Relaxed structures: LuIn3

In LuIn3, every In atom was replaced by Al, Pd or Pt. Each began in the structure of LuIn3, and the atoms and the lattice relaxed within its symmetry.

LuIn3 (Pm-3m), relaxed in optB86b-vdW (VASP):
{"group": "Pm-3m", "cell": {"a": 4.562}, "sites": [["In", "3c", 0, 0.5, 0.5], ["Lu", "1a", 0, 0, 0]]}

LuPt3 (Pm-3m), relaxed in optB86b-vdW (VASP):
{"group": "Pm-3m", "cell": {"a": 4.057}, "sites": [["Lu", "1a", 0, 0, 0], ["Pt", "3c", 0, 0.5, 0.5]]}
